Relaxed structures: Y5CN4

Films of Y5CN4 with (11-20) faces were cut to different thicknesses. Each has the bulk's composition, and bare surfaces. Indices refer to the conventional cell of the ordered crystal (R-3m). On the cubic axes of the simpler crystal in which C and N aren't told apart, (11-20) is of the type {110}. The in-plane lattice was held at the bulk's, and all atoms relaxed.

The (11-20) surface of Y5CN4 (R-3m), 3.4 Å film, relaxed in PBEsol:
20
Lattice="14.4123 0 0 -0.8214 5.9027 0 0 0 14.7204" pbc="T T F"
Y 11.509 0.558 6.607
Y 5.357 1.914 6.586
Y -0.411 2.951 6.639
Y 8.233 3.988 6.586
Y 2.082 5.345 6.607
C 7.206 0 6.728
N 1.254 1.197 6.813
N 12.337 4.706 6.813
N 9.836 2.314 6.87
N 3.755 3.589 6.87
N 4.166 0.637 7.851
N 12.747 1.754 7.907
N 0.843 4.148 7.907
N 9.425 5.265 7.851
C 6.795 2.951 7.992
Y 0 0 8.082
Y 8.644 1.037 8.135
Y 2.493 2.394 8.113
Y 11.098 3.509 8.113
Y 4.947 4.866 8.135

The (11-20) surface of Y5CN4 (R-3m), 3.4 Å film, relaxed in r2SCAN:
20
Lattice="14.5557 0.0031 0 -0.8283 5.9523 0 0 0 14.7204" pbc="T T F"
Y 11.63 0.559 6.615
Y 5.397 1.951 6.593
Y -0.414 2.976 6.649
Y 8.331 4.005 6.593
Y 2.097 5.396 6.615
C 7.278 0.002 6.721
N 1.263 1.211 6.807
N 12.464 4.744 6.807
N 9.943 2.325 6.869
N 3.784 3.63 6.869
N 4.198 0.654 7.852
N 12.878 1.768 7.913
N 0.849 4.187 7.913
N 9.529 5.301 7.852
C 6.864 2.978 8
Y 0 0 8.072
Y 8.745 1.029 8.128
Y 2.512 2.42 8.106
Y 11.216 3.535 8.106
Y 4.982 4.927 8.128

The (11-20) surface of Y5CN4 (R-3m), 6.9 Å film, relaxed in PBEsol:
40
Lattice="14.4123 0 0 -0.8214 5.9027 0 0 0 18.1613" pbc="T T F"
C 7.206 0 6.504
Y 5.36 1.915 6.541
Y 8.23 3.988 6.541
Y 11.474 0.531 6.616
Y -0.411 2.951 6.614
Y 2.117 5.372 6.616
N 1.265 1.203 6.744
N 12.325 4.7 6.744
N 9.813 2.298 6.776
N 3.778 3.605 6.776
N 4.176 0.651 8.036
N 12.745 1.747 8.015
C 6.795 2.951 8
N 0.846 4.156 8.015
N 9.414 5.252 8.036
Y 0 0 8.111
Y 2.508 2.41 8.143
Y 11.083 3.492 8.143
Y 8.548 1.087 8.163
Y 5.043 4.815 8.163
Y 11.494 0.541 10.018
Y 5.454 1.864 9.999
Y 8.137 4.039 9.999
Y 2.097 5.362 10.018
N 1.257 1.205 10.147
N 9.825 2.301 10.125
Y -0.411 2.951 10.05
N 3.766 3.602 10.125
N 12.334 4.698 10.147
C 7.206 0 10.162
N 4.188 0.654 11.385
N 12.736 1.749 11.417
N 0.855 4.154 11.417
N 9.402 5.249 11.385
Y 0 0 11.547
Y 2.528 2.42 11.545
Y 11.063 3.482 11.545
Y 8.641 1.036 11.62
Y 4.95 4.866 11.62
C 6.795 2.951 11.657

The (11-20) surface of Y5CN4 (R-3m), 6.9 Å film, relaxed in r2SCAN:
40
Lattice="14.5557 0.0031 0 -0.8283 5.9523 0 0 0 18.1613" pbc="T T F"
C 7.278 0.002 6.469
Y 5.4 1.941 6.523
Y 8.327 4.015 6.523
Y 11.591 0.54 6.605
Y -0.414 2.976 6.602
Y 2.136 5.415 6.605
N 1.277 1.216 6.722
N 12.451 4.74 6.722
N 9.92 2.309 6.765
N 3.808 3.647 6.765
N 4.212 0.661 8.024
N 12.875 1.763 8.005
C 6.864 2.978 7.966
N 0.852 4.192 8.005
N 9.515 5.294 8.024
Y 0 0 8.086
Y 8.644 1.089 8.146
Y 2.527 2.431 8.122
Y 11.201 3.524 8.122
Y 5.083 4.866 8.146
Y 11.615 0.548 10.04
Y 5.497 1.89 10.015
Y 8.23 4.065 10.015
Y 2.112 5.407 10.04
N 9.929 2.318 10.137
Y -0.414 2.976 10.076
N 3.798 3.637 10.137
C 7.278 0.002 10.195
N 1.266 1.216 10.157
N 12.461 4.739 10.157
N 4.222 0.671 11.397
N 12.865 1.764 11.439
N 0.862 4.192 11.439
N 9.506 5.285 11.397
Y 0 0 11.56
Y 8.741 1.039 11.639
Y 2.551 2.439 11.556
Y 11.177 3.517 11.556
Y 4.986 4.917 11.639
C 6.864 2.978 11.693
